Triclinic Ag8Te3Se from first principles

Ag8Te3Se was modelled from Ag2S (P212121) by replacing S by Te, then replacing 25% of the Te by Se in an ordered pattern.

Method
We optimised the atoms and lattice with plane-wave r2SCAN in our DFT code. We then ran the hybrid HSE06 (VASP) on the result. For comparison we relaxed it with PBEsol (our DFT code).

Computing times, on virtual CPUs of a shared Intel Xeon server
Method | k-points | One run
r2SCAN (our DFT code) | 6×4×3 | 2.8 min on 2 CPUs
PBEsol (our DFT code) | 6×4×3 | 3.3 min on 1 CPU
B3LYP (VASP) | 3×2×2 | not given
HSE06 (VASP) | 3×2×2 | not given
One run is the wall time to compute the 12-atom cell from scratch, at fixed geometry with those k-points, plus any analysis of its bands, orbitals and charges, which differs between methods.

Spin-orbit coupling is left out of the properties listed below, though the crystal holds Te.

Structure
The crystal is triclinic (P1). Its primitive cell in extended XYZ format, in Å:
12
Lattice="4.5348 0.0208 0.0158 0.0278 7.3901 0.0171 0.0278 0.0192 8.0824" pbc="T T T"
Se 0.596 7.382 5.361
Te 1.772 0.04 1.351
Te 2.813 3.731 2.69
Te 4.053 3.708 6.695
Ag 4.528 1.631 3.245
Ag 2.272 5.824 7.148
Ag 2.22 2.075 5.038
Ag 4.515 5.388 0.897
Ag 1.172 4.804 4.673
Ag 1.096 2.675 0.666
Ag 3.447 6.379 3.513
Ag 3.593 0.965 7.431

Properties
Property | Method and value
Band gap (eV) | r2SCAN gives 0.04, HSE06 gives 0.31, PBEsol gives 0.00
Formation energy (eV/atom) | r2SCAN gives −0.097, PBEsol gives −0.025
Volume per atom (Å³) | r2SCAN gives 22.57, PBEsol gives 21.36
Bulk modulus (GPa) | PBEsol gives 63
Shear modulus (GPa) | PBEsol gives 12
Debye temperature from elasticity (K) | PBEsol gives 142

The r2SCAN gap is so narrow that the bands may be crossed or inverted. The hybrid B3LYP in the program VASP disagrees on the band gap, giving 0.62 eV.

Stability
At 0 K, r2SCAN finds no imaginary vibration at the zone centre. Its r2SCAN energy of mixing from Ag2Te and Ag2Se in the P212121 structure is +5 meV/atom.